Sn3STe3Se2 (P1)

This crystal was built from Sn3SSe5 (R3; itself made from SnSe2 by substitution) by replacing 60% of the Se by Te in an ordered pattern.

rVV10: plane-wave DFT (our DFT code), gave the structure
TASK: meta-GGA DFT (VASP), at the rVV10 geometry

Computing times, on virtual CPUs of a shared AMD EPYC server
Method | k-points | One run
rVV10 (our DFT code) | 6×6×6 | 1.8 min on 2 CPUs
TASK (VASP) | 6×6×6 | not given
HSE06+D3(BJ) (VASP) | 4×4×4 | not given
One run is the wall time to compute the 9-atom cell from scratch, at fixed geometry with those k-points, plus any analysis of its bands, orbitals and charges, which differs between methods.

The formation energy's elemental references include the S8 molecule. TASK is a meta-GGA for band gaps, whose exchange depends strongly on the kinetic energy density, with LDA correlation. The density of states is a broadened average over interpolated bands, and can be 20% or more from the value at the Fermi level itself. The geometry comes from the rVV10 functional, which tends to make lattice constants too large, by up to about 3%.

Property | Method and value
Formation energy (eV/atom) | rVV10 gives −0.213
Volume per atom (Å³) | rVV10 gives 29.07
Density of states within 0.4 eV of E_F (states/eV per atom) | rVV10 gives 0.53, TASK gives 0.39

It has no band gap in rVV10, and the states at the Fermi level are mainly Te p and Se p. Local-orbital LDA in the program CP2K disagrees on the volume per atom, giving 26.55 Å³. r2SCAN+D3(BJ) in our DFT code has no result, as it relaxes the crystal to another structure. The hybrid HSE06+D3(BJ) in our DFT code has no result, as it relaxes the crystal to another structure.

At 0 K, rVV10 finds no imaginary vibration at the zone centre. Its rVV10 energy of mixing from Sn3SSe5 and Sn3STe5 in the R3 structure is +18 meV/atom.

The crystal is triclinic (P1). Its primitive cell in POSCAR format:
Sn3STe3Se2
1.0
-2.1401 3.6038 -5.7964
4.1053 0.0567 -5.7103
-2.2167 -3.6227 -5.7831
S Te Se Sn
1 3 2 3
Direct
0.0829 0.0884 0.0834
0.8989 0.2316 0.5599
0.5572 0.8945 0.2339
0.7806 0.7741 0.7746
0.4242 0.4313 0.4286
0.2515 0.5693 0.9105
0.3174 0.002 0.6927
0.0225 0.6825 0.3021
0.6648 0.3262 0.0142